Relaxed structures: Ag2CuSn

Hydrostatic pressure was applied to Ag2CuSn. The atoms and the lattice relaxed at each pressure.

Ag2CuSn (Pmn21), at 5 GPa, relaxed in PBEsol (GPAW):
{"group": "Pmn2_1", "cell": {"a": 4.561, "b": 4.92, "c": 5.74}, "sites": [["Ag", "2a", 0, 0.1564, 0.2511], ["Ag", "2a", 0, 0.6747, 0.5003], ["Cu", "2a", 0, 0.1708, 0.7484], ["Sn", "2a", 0, 0.675, 0.0002]]}

Ag2CuSn (Pmn21), at 10 GPa, relaxed in PBEsol (GPAW):
{"group": "Pmn2_1", "cell": {"a": 4.511, "b": 4.866, "c": 5.673}, "sites": [["Ag", "2a", 0, 0.1567, 0.251], ["Ag", "2a", 0, 0.674, 0.5002], ["Cu", "2a", 0, 0.1708, 0.7486], ["Sn", "2a", 0, 0.6748, 0.0001]]}

Ag2CuSn (Pmn21), at 15 GPa, relaxed in PBEsol (GPAW):
{"group": "Pmn2_1", "cell": {"a": 4.469, "b": 4.821, "c": 5.618}, "sites": [["Ag", "2a", 0, 0.1568, 0.2509], ["Ag", "2a", 0, 0.6736, 0.5002], ["Cu", "2a", 0, 0.1711, 0.7488], ["Sn", "2a", 0, 0.6747, 0.0001]]}

Ag2CuSn (Pmn21), at 20 GPa, relaxed in PBEsol (GPAW):
{"group": "Pmn2_1", "cell": {"a": 4.435, "b": 4.781, "c": 5.566}, "sites": [["Ag", "2a", 0, 0.157, 0.2509], ["Ag", "2a", 0, 0.6731, 0.5002], ["Cu", "2a", 0, 0.1713, 0.7489], ["Sn", "2a", 0, 0.6746, 0.0001]]}
